Hf5ZrO3 (R3)

Hf5ZrO3 was derived from Zr2S (P-3m1) by replacing 83.3% of the Zr by Hf in an ordered pattern, then replacing S by O.

Method
Structure relaxed by r2SCAN in our DFT code. Relaxed separately: PBEsol (our DFT code) and the machine-learned potential MACE-MPA-0.

Computing times, on virtual CPUs of a shared AMD EPYC server
Method | k-points | One run
r2SCAN (our DFT code) | 8×8×8 | 2.9 min on 1 CPU
PBEsol (our DFT code) | 8×8×8 | 89 s on 1 CPU
SCAN (VASP) | 8×8×8 | not given
MS-B86bl (VASP) | 8×8×8 | not given
HSE06 (our DFT code) | 8×8×8 | 66 s on 16 CPUs
MACE-MPA-0 | n/a | under 1 s on 1 CPU
One run is the wall time to compute the 9-atom cell from scratch, at fixed geometry with those k-points, plus any analysis of its bands, orbitals and charges, which differs between methods.

The density of states is a broadened average over interpolated bands, and can be 20% or more from the value at the Fermi level itself.

Structure
The crystal is trigonal (R3). Its primitive cell in JSON:
{"lattice_angstrom": [[-4.8226, 2.7843, 0.0], [-4.8226, -2.7843, 0.0], [3.2151, 0.0, 5.1706]], "species": ["O", "O", "O", "Hf", "Hf", "Hf", "Hf", "Hf", "Zr"], "fractional": [[0.0008, 0.0063, 0.0013], [0.3396, 0.3275, 0.0013], [0.6609, 0.6675, 0.0013], [0.4207, 0.7558, 0.2658], [0.7559, 0.0874, 0.2658], [0.0891, 0.4226, 0.2658], [0.244, 0.9106, 0.7319], [0.5771, 0.2438, 0.7314], [0.9118, 0.5785, 0.7354]]}

Properties
Formation energy (eV/atom): r2SCAN gives −1.866, PBEsol gives −1.791, MACE-MPA-0 gives −1.788
Volume per atom (Å³): r2SCAN gives 15.43, PBEsol gives 15.15, MACE-MPA-0 gives 15.62
Bulk modulus (GPa): r2SCAN gives 185, PBEsol gives 187, MACE-MPA-0 gives 160
Density of states at E_F (states/eV per atom): r2SCAN gives 0.22, PBEsol gives 0.26

It has no band gap in r2SCAN, and the states at the Fermi level are mainly Hf d. It has none in HSE06 either.

Stability
At 0 K, PBEsol finds no imaginary vibration at the zone centre, though MACE-MPA-0 finds a vibration that is very soft or unstable.